Relaxed structures: GaAl3As3Sb

In GaAl3As3Sb, every Sb atom was replaced by P or Bi. Each began in the structure of GaAl3As3Sb, and the atoms and the lattice relaxed within its symmetry.

GaAl3As3Sb (R3m), relaxed in r2SCAN (VASP):
{"group": "R3m", "cell": {"a": 4.102, "c": 40.27}, "sites": [["Al", "3a", 0, 0, 0.2543], ["Al", "3a", 0, 0, 0.4956], ["Al", "3a", 0, 0, 0.7487], ["As", "3a", 0, 0, 0.4345], ["As", "3a", 0, 0, 0.6876], ["As", "3a", 0, 0, 0.94], ["Ga", "3a", 0, 0, 0.0012], ["Sb", "3a", 0, 0, 0.1881]]}

GaAl3As3Sb (R3m), relaxed in PBEsol (VASP):
{"group": "R3m", "cell": {"a": 4.099, "c": 40.246}, "sites": [["Al", "3a", 0, 0, 0.2514], ["Al", "3a", 0, 0, 0.5044], ["Al", "3a", 0, 0, 0.7457], ["As", "3a", 0, 0, 0.0599], ["As", "3a", 0, 0, 0.3125], ["As", "3a", 0, 0, 0.5655], ["Ga", "3a", 0, 0, 0.9987], ["Sb", "3a", 0, 0, 0.8118]]}

GaAl3As3Sb (R3m), relaxed in LDA (CP2K):
{"group": "R3m", "cell": {"a": 4.064, "c": 39.86}, "sites": [["Al", "3a", 0, 0, 0.2541], ["Al", "3a", 0, 0, 0.4959], ["Al", "3a", 0, 0, 0.7487], ["As", "3a", 0, 0, 0.4347], ["As", "3a", 0, 0, 0.6875], ["As", "3a", 0, 0, 0.9399], ["Ga", "3a", 0, 0, 0.0012], ["Sb", "3a", 0, 0, 0.1881]]}

GaAl3As3P (R3m), relaxed in r2SCAN (VASP):
{"group": "R3m", "cell": {"a": 3.976, "c": 38.941}, "sites": [["Al", "3a", 0, 0, 0.2494], ["Al", "3a", 0, 0, 0.4982], ["Al", "3a", 0, 0, 0.7516], ["As", "3a", 0, 0, 0.0637], ["As", "3a", 0, 0, 0.3124], ["As", "3a", 0, 0, 0.5614], ["Ga", "3a", 0, 0, 0.0007], ["P", "3a", 0, 0, 0.8126]]}

GaAl3As3P (R3m), relaxed in PBEsol (VASP):
{"group": "R3m", "cell": {"a": 3.977, "c": 38.944}, "sites": [["Al", "3a", 0, 0, 0.2483], ["Al", "3a", 0, 0, 0.5019], ["Al", "3a", 0, 0, 0.7505], ["As", "3a", 0, 0, 0.4387], ["As", "3a", 0, 0, 0.6874], ["As", "3a", 0, 0, 0.9364], ["Ga", "3a", 0, 0, 0.9993], ["P", "3a", 0, 0, 0.1874]]}

GaAl3As3P (R3m), relaxed in LDA (CP2K):
{"group": "R3m", "cell": {"a": 3.945, "c": 38.635}, "sites": [["Al", "3a", 0, 0, 0.2484], ["Al", "3a", 0, 0, 0.5017], ["Al", "3a", 0, 0, 0.7505], ["As", "3a", 0, 0, 0.4386], ["As", "3a", 0, 0, 0.6875], ["As", "3a", 0, 0, 0.9364], ["Ga", "3a", 0, 0, 0.9993], ["P", "3a", 0, 0, 0.1874]]}

GaAl3As3Bi (R3m), relaxed in PBEsol (VASP):
{"group": "R3m", "cell": {"a": 4.125, "c": 40.609}, "sites": [["Al", "3a", 0, 0, 0.2559], ["Al", "3a", 0, 0, 0.4938], ["Al", "3a", 0, 0, 0.7479], ["As", "3a", 0, 0, 0.4333], ["As", "3a", 0, 0, 0.6873], ["As", "3a", 0, 0, 0.9411], ["Bi", "3a", 0, 0, 0.1887], ["Ga", "3a", 0, 0, 0.002]]}

GaAl3As3Bi (R3m), relaxed in LDA (CP2K):
{"group": "R3m", "cell": {"a": 4.092, "c": 40.181}, "sites": [["Al", "3a", 0, 0, 0.252], ["Al", "3a", 0, 0, 0.5058], ["Al", "3a", 0, 0, 0.7444], ["As", "3a", 0, 0, 0.0592], ["As", "3a", 0, 0, 0.3126], ["As", "3a", 0, 0, 0.5664], ["Bi", "3a", 0, 0, 0.8116], ["Ga", "3a", 0, 0, 0.9981]]}
